Monoclinic RbAg7Fe2O6 from first principles

The starting structure is that of RbNa7Co2O6 (C2/m), with Co replaced by Fe, and Na replaced by Ag.

VASP relaxed the atoms and the lattice in PBE+U, with PBE PAW potentials (O, Fe_pv, Rb_sv, Ag), a 520 eV cutoff, Gaussian smearing of 0.05 eV, U = 5.3 eV on Fe d and 6×6×2 k-points along the computed cell's own vectors. r2SCAN was run once at that geometry, with no U, from the same starting spins. The spins are collinear and spin–orbit coupling is left out, so no moment has an orbital part. An atom's moment is the part within a sphere round it, so the atoms' moments needn't add up to the cell's. In a test, such moments on V to Ni lay typically 0.2 to 0.4 μB from measured ordered moments. In a test, a search of spin orders like the one below ended with antiparallel spins for three in four known antiferromagnets, and with parallel ones for seven in eight ferromagnets.

Computing times, on virtual CPUs of a shared server
Method | k-points | Work | Runs | Total CPU time
PBE+U (VASP) | 6×6×2 | 1 cell of 16 atoms, relaxed | 15 | 6.4 h
r2SCAN (VASP) | 6×6×2 | 1 cell of 16 atoms, fixed geometry | 1 | 61 min
A total includes any relaxation, mostly from another method's geometry, and further runs for band edges, spin states, other properties or references, whose cells and meshes can differ.

The atoms moved far, or the cell changed much in shape, as it relaxed. So its bonds may not be those of the starting structure. In a metal, r2SCAN tends to overstate moments. The PBE+U formation energy is against the pure elements, each relaxed by the same method but with no U on Fe. It includes the fitted corrections of Wang et al. (2021) that the Materials Project uses: −0.687 eV for each O and −2.256 eV for each Fe. In a test on known compounds, such values lay typically 0.05 eV per atom from measured enthalpies, and over 0.18 in one case of ten. It doesn't show whether the crystal is stable against other compounds.

Net spin moment of the 16-atom cell: PBE+U gives 0.00 μB, r2SCAN gives 0.00 μB
Formation energy: PBE+U gives −0.631 eV/atom
Volume: PBE+U gives 16.59 Å³ per atom

In PBE+U the state given has antiparallel spins that cancel, and no gap or one of under 0.1 eV. Its spins started with sizes of 5 μB on Fe. The crystal was first relaxed from a start with parallel spins, and one other pattern of signs was then tried at that geometry. That lay 3 meV per atom of Fe below the first state, so it was relaxed in its turn and is the one given. The first had parallel spins, with a net moment of 8.00 μB for this cell. So small a difference leaves the true order open. The relaxation kept the symmetry of the atoms and their starting spins. Any distortions of under 0.02 Å were then averaged out.

The crystal is monoclinic (C2/m). Its 16-atom cell in JSON:
{"lattice_angstrom": [[5.3284, -2.1838, 0.3744], [5.3284, 2.1838, 0.3744], [0.5101, 0.0, 11.4439]], "species": ["O", "O", "O", "O", "O", "O", "Fe", "Fe", "Rb", "Ag", "Ag", "Ag", "Ag", "Ag", "Ag", "Ag"], "fractional": [[0.4389, 0.4389, 0.7566], [0.3122, 0.3122, 0.1012], [0.6878, 0.6878, 0.8988], [0.2704, 0.2704, 0.3957], [0.5611, 0.5611, 0.2434], [0.7296, 0.7296, 0.6043], [0.3813, 0.3813, 0.2557], [0.6187, 0.6187, 0.7443], [0.0, 0.0, 0.5], [0.0682, 0.0682, 0.1796], [0.2597, 0.2597, 0.6348], [0.8151, 0.8151, 0.093], [0.7403, 0.7403, 0.3652], [0.9318, 0.9318, 0.8204], [0.1849, 0.1849, 0.907], [0.5, 0.5, 0.0]]}

Spin moments in μB, in the same order of atoms:
PBE+U: −0.05 0.05 −0.05 0.07 0.05 −0.07 3.71 −3.71 0.00 0.00 0.01 0.00 −0.01 0.00 0.00 0.00
r2SCAN: −0.14 0.10 −0.10 0.16 0.14 −0.16 3.58 −3.58 0.00 0.00 0.00 0.00 0.00 0.00 0.00 0.00